Relaxed structures: Ba2ZnN2

Biaxial strain was applied to Ba2ZnN2 in the (100) plane. Positive strain is tensile. The atoms and the rest of the lattice relaxed, so that the only stress is the imposed one.

Ba2ZnN2 (I4/mmm), relaxed in LDA (SIESTA):
{"group": "I4/mmm", "cell": {"a": 4.072, "c": 12.781}, "sites": [["Ba", "4e", 0, 0, 0.3458], ["N", "4e", 0, 0, 0.142], ["Zn", "2a", 0, 0, 0]]}

Ba2ZnN2 (I4/mmm), -1% biaxial strain in the (100) plane, relaxed in PBEsol (VASP):
{"group": "Immm", "cell": {"a": 4.082, "b": 4.157, "c": 12.686}, "sites": [["Ba", "4i", 0, 0, 0.3454], ["N", "4i", 0, 0, 0.1431], ["Zn", "2a", 0, 0, 0]]}

Ba2ZnN2 (I4/mmm), -1% biaxial strain in the (100) plane, relaxed in LDA (SIESTA):
{"group": "Immm", "cell": {"a": 4.032, "b": 4.108, "c": 12.652}, "sites": [["Ba", "4i", 0, 0, 0.3467], ["N", "4i", 0, 0, 0.143], ["Zn", "2a", 0, 0, 0]]}

Ba2ZnN2 (I4/mmm), -2% biaxial strain in the (100) plane, relaxed in PBEsol (VASP):
{"group": "Immm", "cell": {"a": 4.041, "b": 4.192, "c": 12.557}, "sites": [["Ba", "4i", 0, 0, 0.3463], ["N", "4i", 0, 0, 0.1441], ["Zn", "2a", 0, 0, 0]]}

Ba2ZnN2 (I4/mmm), -2% biaxial strain in the (100) plane, relaxed in LDA (SIESTA):
{"group": "Immm", "cell": {"a": 3.991, "b": 4.144, "c": 12.524}, "sites": [["Ba", "4i", 0, 0, 0.3477], ["N", "4i", 0, 0, 0.144], ["Zn", "2a", 0, 0, 0]]}

Ba2ZnN2 (I4/mmm), -3% biaxial strain in the (100) plane, relaxed in PBEsol (VASP) (doubtful):
{"group": "Immm", "cell": {"a": 4.0, "b": 4.228, "c": 12.429}, "sites": [["Ba", "4i", 0, 0, 0.3473], ["N", "4i", 0, 0, 0.1451], ["Zn", "2a", 0, 0, 0]]}

Ba2ZnN2 (I4/mmm), -3% biaxial strain in the (100) plane, relaxed in LDA (SIESTA):
{"group": "Immm", "cell": {"a": 3.95, "b": 4.18, "c": 12.396}, "sites": [["Ba", "4i", 0, 0, 0.3487], ["N", "4i", 0, 0, 0.145], ["Zn", "2a", 0, 0, 0]]}

Ba2ZnN2 (I4/mmm), -3% biaxial strain in the (100) plane, other dimensions held, relaxed in PBEsol (VASP):
{"group": "Immm", "cell": {"a": 4.0, "b": 4.123, "c": 12.429}, "sites": [["Ba", "4i", 0, 0, 0.3476], ["N", "4i", 0, 0, 0.1448], ["Zn", "2a", 0, 0, 0]]}

Ba2ZnN2 (I4/mmm), -3% biaxial strain in the (100) plane, other dimensions held, relaxed in LDA (SIESTA):
{"group": "Immm", "cell": {"a": 3.95, "b": 4.072, "c": 12.396}, "sites": [["Ba", "4i", 0, 0, 0.349], ["N", "4i", 0, 0, 0.1447], ["Zn", "2a", 0, 0, 0]]}
